Trigonal HfTiNbN3 from first principles

This crystal was built from HfTiNbN3 (P3m1; itself made from TiN by substitution) by rearranging the Nb and Hf atoms into a pattern of space group P-3m1.

r2SCAN: meta-GGA DFT (VASP), gave the structure
PBEsol: plane-wave DFT (VASP), relaxed for itself
PET-OMat-S: machine-learned potential, relaxed for itself

Computing times, on virtual CPUs of a shared Intel Xeon server
Method | k-points | One run
r2SCAN (VASP) | 12×12×2 | not given
r2SCAN (GPAW) | 12×12×2 | 6.1 min on 8 CPUs
PBEsol (VASP) | 12×12×2 | not given
MS2 (VASP) | 12×12×2 | not given
PET-OMat-S | n/a | under 1 s on 1 CPU
One run is the wall time to compute the 12-atom cell from scratch, at fixed geometry with those k-points, plus any analysis of its bands, orbitals and charges, which differs between methods.

A machine-learned potential finds that this structure, once disturbed, distorts and gains at least 7 meV per atom. The density of states is a broadened average over interpolated bands, and can be 20% or more from the value at the Fermi level itself. The k-mesh alone can make changes of about 3% in the density of states, so its trend here is hardly resolved.

The crystal is trigonal, P-3m1 (No. 164), with a = 3.103 Å, c = 15.279 Å. Its sites are N 2d (2/3, 1/3, 0.0761), 2d (1/3, 2/3, 0.4190), 2c (0, 0, 0.2513); Ti 1a (0, 0, 0), 1b (0, 0, 1/2); Nb 2d (1/3, 2/3, 0.1629); Hf 2d (2/3, 1/3, 0.3348).

Property | Method and value
Formation energy (eV/atom) | r2SCAN gives −1.711, PBEsol gives −1.713, PET-OMat-S gives −1.511
Volume per atom (Å³) | r2SCAN gives 10.62, PBEsol gives 10.40, PET-OMat-S gives 10.80
Bulk modulus (GPa) | PET-OMat-S gives 269
Density of states within 0.4 eV of E_F (states/eV per atom) | r2SCAN gives 0.39, PBEsol gives 0.40

It has no band gap in r2SCAN, and the states at the Fermi level are mainly Ti d and Nb d.

At 0 K, PET-OMat-S finds it unstable, with imaginary vibration in a supercell of 48 atoms (down to 180i cm⁻¹).